Relaxed structures: SiN2

In SiN2, every Si atom was replaced by Ge or Sn. Each began in the structure of SiN2, and the atoms and the lattice relaxed within its symmetry.

SiN2 (Pa-3), relaxed in LDA (GPAW):
{"group": "Pa-3", "cell": {"a": 4.42}, "sites": [["N", "8c", 0.0944, 0.5944, 0.9056], ["Si", "4a", 0, 0, 0]]}

SiN2 (Pa-3), relaxed in r2SCAN-L (VASP):
{"group": "Pa-3", "cell": {"a": 4.446}, "sites": [["N", "8c", 0.0964, 0.5964, 0.9036], ["Si", "4a", 0, 0, 0]]}

SiN2 (Pa-3), relaxed in SCAN (VASP):
{"group": "Pa-3", "cell": {"a": 4.437}, "sites": [["N", "8c", 0.0961, 0.5961, 0.9039], ["Si", "4a", 0, 0, 0]]}

SiN2 (Pa-3), relaxed in optB88-vdW (SIESTA):
{"group": "Pa-3", "cell": {"a": 4.495}, "sites": [["N", "8c", 0.0964, 0.5964, 0.9036], ["Si", "4a", 0, 0, 0]]}

GeN2 (Pa-3), relaxed in LDA (GPAW):
{"group": "Pa-3", "cell": {"a": 4.651}, "sites": [["Ge", "4a", 0, 0, 0], ["N", "8c", 0.0883, 0.5883, 0.9117]]}

GeN2 (Pa-3), relaxed in r2SCAN-L (VASP):
{"group": "Pa-3", "cell": {"a": 4.702}, "sites": [["Ge", "4a", 0, 0, 0], ["N", "8c", 0.09, 0.59, 0.91]]}

GeN2 (Pa-3), relaxed in SCAN (VASP):
{"group": "Pa-3", "cell": {"a": 4.695}, "sites": [["Ge", "4a", 0, 0, 0], ["N", "8c", 0.0895, 0.5895, 0.9105]]}

SnN2 (Pa-3), relaxed in LDA (GPAW):
{"group": "Pa-3", "cell": {"a": 5.035}, "sites": [["N", "8c", 0.0829, 0.5829, 0.9171], ["Sn", "4a", 0, 0, 0]]}

SnN2 (Pa-3), relaxed in r2SCAN-L (VASP):
{"group": "Pa-3", "cell": {"a": 5.106}, "sites": [["N", "8c", 0.0846, 0.5846, 0.9154], ["Sn", "4a", 0, 0, 0]]}

SnN2 (Pa-3), relaxed in SCAN (VASP):
{"group": "Pa-3", "cell": {"a": 5.087}, "sites": [["N", "8c", 0.0844, 0.5844, 0.9156], ["Sn", "4a", 0, 0, 0]]}

SnN2 (Pa-3), relaxed in optB88-vdW (SIESTA):
{"group": "Pa-3", "cell": {"a": 5.2}, "sites": [["N", "8c", 0.0837, 0.5837, 0.9163], ["Sn", "4a", 0, 0, 0]]}

GeN2 (Pa-3), held on the lattice of SiN2, relaxed in LDA (GPAW):
{"group": "Pa-3", "cell": {"a": 4.42}, "sites": [["Ge", "4a", 0, 0, 0], ["N", "8c", 0.0904, 0.5904, 0.9096]]}

GeN2 (Pa-3), held on the lattice of SiN2, relaxed in r2SCAN-L (VASP):
{"group": "Pa-3", "cell": {"a": 4.446}, "sites": [["Ge", "4a", 0, 0, 0], ["N", "8c", 0.0921, 0.5921, 0.9079]]}

GeN2 (Pa-3), held on the lattice of SiN2, relaxed in SCAN (VASP):
{"group": "Pa-3", "cell": {"a": 4.437}, "sites": [["Ge", "4a", 0, 0, 0], ["N", "8c", 0.0915, 0.5915, 0.9085]]}
